Crystal record: CsMgMnF6 (Imma)

The starting structure is that of CsMgFeF6 (Imma), with Fe replaced by Mn.

Method
VASP relaxed the atoms and the lattice in PBE+U, with PBE PAW potentials (F, Mg, Mn_pv, Cs_sv), a 520 eV cutoff, Gaussian smearing of 0.05 eV, U = 3.9 eV on Mn d and 4×4×4 k-points along the computed cell's own vectors. r2SCAN was run once at that geometry, with no U, from the same starting spins. The spins are collinear and spin–orbit coupling is left out, so no moment has an orbital part. An atom's moment is the part within a sphere round it, so the atoms' moments needn't add up to the cell's. In a test, such moments on V to Ni lay typically 0.2 to 0.4 μB from measured ordered moments. In a test, a search of spin orders like the one below ended with antiparallel spins for three in four known antiferromagnets, and with parallel ones for seven in eight ferromagnets.

Computing times, on virtual CPUs of a shared Intel Xeon server
Method | k-points | Work | Runs | Total CPU time
PBE+U (VASP) | 4×4×4 | 1 cell of 18 atoms, relaxed | 5 | 2.2 h
r2SCAN (VASP) | 4×4×4 | 1 cell of 18 atoms, fixed geometry | 1 | 90 min
A total includes any relaxation, mostly from another method's geometry, and further runs for band edges, spin states, other properties or references, whose cells and meshes can differ.

The PBE+U formation energy is against the pure elements, each relaxed by the same method but with no U on Mn. It includes the fitted corrections of Wang et al. (2021) that the Materials Project uses: −0.462 eV for each F and −1.668 eV for each Mn. In a test on known compounds, such values lay typically 0.05 eV per atom from measured enthalpies, and over 0.18 in one case of ten. It doesn't show whether the crystal is stable against other compounds.

Structure
The crystal is orthorhombic (Imma). Its 18-atom cell in extended XYZ format, in Å:
18
Lattice="-3.6267 3.8772 5.1558 3.6267 -3.8772 5.1558 3.6267 3.8772 -5.1558" pbc="T T T"
F 0 5.816 0.823
F 3.627 1.939 1.874
F 2.262 3.404 3.92
F 1.364 4.351 -1.236
F -2.262 3.404 3.92
F 2.262 0.474 3.92
F 3.627 -1.939 4.333
F 0 1.939 3.282
F 1.364 0.474 1.236
F 2.262 -0.474 6.392
F 5.889 0.474 1.236
F 1.364 3.404 1.236
Mg -1.813 1.939 2.578
Mg 1.813 1.939 2.578
Mn 0 3.877 0
Mn 0 0 0
Cs 0 1.939 6.362
Cs 3.627 1.939 -1.206

Spin moments in μB, in the same order of atoms:
PBE+U: 0.00 0.00 0.00 0.00 0.00 0.00 0.00 0.00 0.00 0.00 0.00 0.00 0.00 0.00 3.81 −3.81 0.00 0.00
r2SCAN: 0.00 0.00 −0.01 0.01 −0.01 0.01 0.00 0.00 −0.01 0.01 −0.01 0.01 0.00 0.00 3.73 −3.73 0.00 0.00

Results
Property | Method and value
Net spin moment of the 18-atom cell | PBE+U gives 0.00 μB, r2SCAN gives 0.00 μB
Formation energy | PBE+U gives −3.266 eV/atom
Volume | PBE+U gives 16.11 Å³ per atom

In PBE+U the state given has antiparallel spins that cancel, and a gap at the computed k-points. Its spins started with sizes of 5 μB on Mn. The crystal was first relaxed from a start with parallel spins, and one other pattern of signs was then tried at that geometry. That lay 17 meV per atom of Mn below the first state, so it was relaxed in its turn and is the one given. The first had parallel spins, with a net moment of 8.00 μB for this cell. An order that wasn't tried may lie lower. The relaxation kept the symmetry of the atoms and their starting spins. Any distortions of under 0.02 Å were then averaged out.